Crystal record: TaPtNi2 (P4/mmm)

TaPtNi2 was built from TaCoNi2 (P4/mmm) by replacing Co by Pt.

Method
The geometry is from r2SCAN (our DFT code, 500 eV cutoff) under symmetry constraints. Values from the hybrid HSE06 (our DFT code), PBEsol (our DFT code) and the machine-learned potential SevenNet-l3i5 follow a separate relaxation.

Computing times, on virtual CPUs of a shared AMD EPYC server
Method | k-points | One run
r2SCAN (our DFT code) | 10×10×9 | 45 s on 1 CPU
r2SCAN (VASP) | 10×10×9 | not given
PBEsol (our DFT code) | 10×10×9 | 31 s on 1 CPU
r2SCAN+SOC (VASP) | 10×10×9 | not given
r2SCAN+rVV10 (our DFT code) | 10×10×9 | 73 s on 1 CPU
OFR2 (VASP) | 10×10×9 | not given
HSE06 (our DFT code) | 8×8×7 | 52 s on 2 CPUs
HSE12s (our DFT code) | 8×8×7 | 60 s on 2 CPUs
RPA@PBEsol (VASP) | n/a | not given
SevenNet-l3i5 | n/a | under 1 s on 1 CPU
One run is the wall time to compute the 4-atom cell from scratch, at fixed geometry with those k-points, plus any analysis of its bands, orbitals and charges, which differs between methods. The RPA's time for a cell covers about twenty starts of its program, on the primitive cell and several k-meshes, which count as one run.

The properties listed below are for a state with no moment on Ni. HSE06 tends to make a metal's bands too wide and its moments too large, so a GGA is often nearer to measurement. The density of states is a broadened average over interpolated bands, and can be 20% or more from the value at the Fermi level itself.

Structure
data_TaPtNi2
_symmetry_space_group_name_H-M 'P4/mmm'
_symmetry_Int_Tables_number 123
_cell_length_a 3.857
_cell_length_b 3.857
_cell_length_c 3.582
_cell_angle_alpha 90
_cell_angle_beta 90
_cell_angle_gamma 90
loop_
_atom_site_label
_atom_site_fract_x
_atom_site_fract_y
_atom_site_fract_z
Pt1 0.5 0.5 0
Ni1 0 0.5 0.5
Ta1 0 0 0

Properties
Property | r2SCAN | HSE06 | PBEsol | SevenNet-l3i5
Formation energy (eV/atom) | −0.369 | −0.369 | −0.392 | −0.451
Volume per atom (Å³) | 13.32 | 13.26 | 13.17 | 13.64
Bulk modulus (GPa) | 254 | 255 | 259 | 224
Density of states at E_F (states/eV per atom) | 1.16 | 0.68 | 1.27 | n/a
Shear modulus (GPa) | 60 | n/a | n/a | 56
Debye temperature from elasticity (K) | 281 | n/a | n/a | 272

It has no band gap in r2SCAN, and the states at the Fermi level are mainly Ta d and Ni d. It has none in HSE06 or HSE12s either. The hybrid HSE12s in our DFT code disagrees on the shear modulus, giving 93 GPa.

Stability
At 0 K, PBEsol finds no imaginary vibration at the zone centre, though SevenNet-l3i5 finds it unstable, with imaginary vibration in a supercell of 32 atoms (down to 42i cm⁻¹). The RPA's numerical error is about 5 meV per atom in a crystal with a clear gap and 15 in one without (40 in a magnetic metal), or at times three times that, so it doesn't resolve smaller differences. Its formation energies count from magnetic elements whose own energies can be 0.1 to 0.2 eV per atom off. In RPA@PBEsol (VASP), at the r2SCAN geometry and so with some strain energy, this crystal's formation energy from the elements is −0.363 eV/atom.